Relaxed structures: Sr2HfTiO6

In Sr2HfTiO6, every Hf atom was replaced by Zr, Nb or Sn. Each began in the structure of Sr2HfTiO6, and the atoms and the lattice relaxed within its symmetry.

Sr2NbTiO6 (P4/mmm), unstable to distortion according to a learned potential, relaxed in r2SCAN (VASP):
{"group": "P4/mmm", "cell": {"a": 3.982, "c": 7.954}, "sites": [["Nb", "1b", 0, 0, 0.5], ["O", "2e", 0, 0.5, 0.5], ["O", "2f", 0, 0.5, 0], ["O", "2g", 0, 0, 0.2486], ["Sr", "2h", 0.5, 0.5, 0.2352], ["Ti", "1a", 0, 0, 0]]}
